Relaxed structures: Mg4NiRhCo2Sb4

In Mg4NiRhCo2Sb4, every Co atom was replaced by Fe, Ru, Pd or Pt. Each began in the structure of Mg4NiRhCo2Sb4, and the atoms and the lattice relaxed within its symmetry.

Mg4NiRhCo2Sb4 (I222), spin-polarized, relaxed in PBEsol:
{"group": "I222", "cell": {"a": 5.959, "b": 5.963, "c": 12.313}, "sites": [["Co", "2a", 0, 0, 0], ["Co", "2d", 0, 0.5, 0], ["Mg", "8k", 0.2448, 0.248, 0.3593], ["Ni", "2b", 0, 0.5, 0.5], ["Rh", "2c", 0, 0, 0.5], ["Sb", "8k", 0.2382, 0.2438, 0.1249]]}

Mg4NiRhPd2Sb4 (I222), held on the lattice of Mg4NiRhCo2Sb4, relaxed in PBEsol:
{"group": "I222", "cell": {"a": 5.959, "b": 5.963, "c": 12.313}, "sites": [["Mg", "8k", 0.2428, 0.2536, 0.8608], ["Ni", "2b", 0, 0.5, 0.5], ["Pd", "2a", 0, 0, 0], ["Pd", "2d", 0, 0.5, 0], ["Rh", "2c", 0, 0, 0.5], ["Sb", "8k", 0.233, 0.2585, 0.6339]]}
